Trigonal Fe8RuNi from first principles

This crystal was derived from Fe8CoNi (P3m1; itself made from Fe by substitution) by replacing Co by Ru.

r2SCAN: meta-GGA DFT (VASP), gave the structure
PBEsol: plane-wave DFT (VASP), relaxed for itself
PET-OMat-S: machine-learned potential, relaxed for itself

Computing times, on virtual CPUs of a shared Intel Xeon server
Method | k-points | One run
r2SCAN (VASP) | 16×16×2 | not given
r2SCAN (GPAW) | 16×16×2 | 50 min on 8 CPUs
PBEsol (VASP) | 16×16×2 | not given
PET-OMat-S | n/a | under 1 s on 1 CPU
One run is the wall time to compute the 10-atom cell from scratch, at fixed geometry with those k-points, plus any analysis of its bands, orbitals and charges, which differs between methods.

r2SCAN tends to overstate a metal's moments. The density of states is a broadened average over interpolated bands, and can be 20% or more from the value at the Fermi level itself. The spins were started parallel, and another order may lie lower.

Formation energy (eV/atom): r2SCAN gives 0.164, PBEsol gives 0.055, PET-OMat-S gives 0.096
Spin moment per atom (μB): r2SCAN gives 2.28, PBEsol gives 0.07
Volume per atom (Å³): r2SCAN gives 12.24, PBEsol gives 10.33, PET-OMat-S gives 10.79
Bulk modulus (GPa): PET-OMat-S gives 146
Density of states at E_F (states/eV per atom): r2SCAN gives 1.14, PBEsol gives 1.24

It has no band gap in r2SCAN, and the states at the Fermi level are mainly Fe d.

At 0 K, PET-OMat-S finds no imaginary vibration at the zone centre. In r2SCAN it is unstable against its elements.

The crystal is trigonal (P3m1). Its primitive cell in fractional coordinates:
a, b, c = 2.561, 2.561, 21.544 Å; α, β, γ = 90°, 90°, 120°
Fe 0.3333 0.6667 0.0476
Fe 0.6667 0.3333 0.148
Fe 0.3333 0.6667 0.2488
Fe 0.6667 0.3333 0.35
Fe 0.3333 0.6667 0.4512
Fe 0.6667 0.3333 0.5525
Fe 0.3333 0.6667 0.6533
Fe 0.6667 0.3333 0.7538
Ru 0.6667 0.3333 0.9468
Ni 0.3333 0.6667 0.848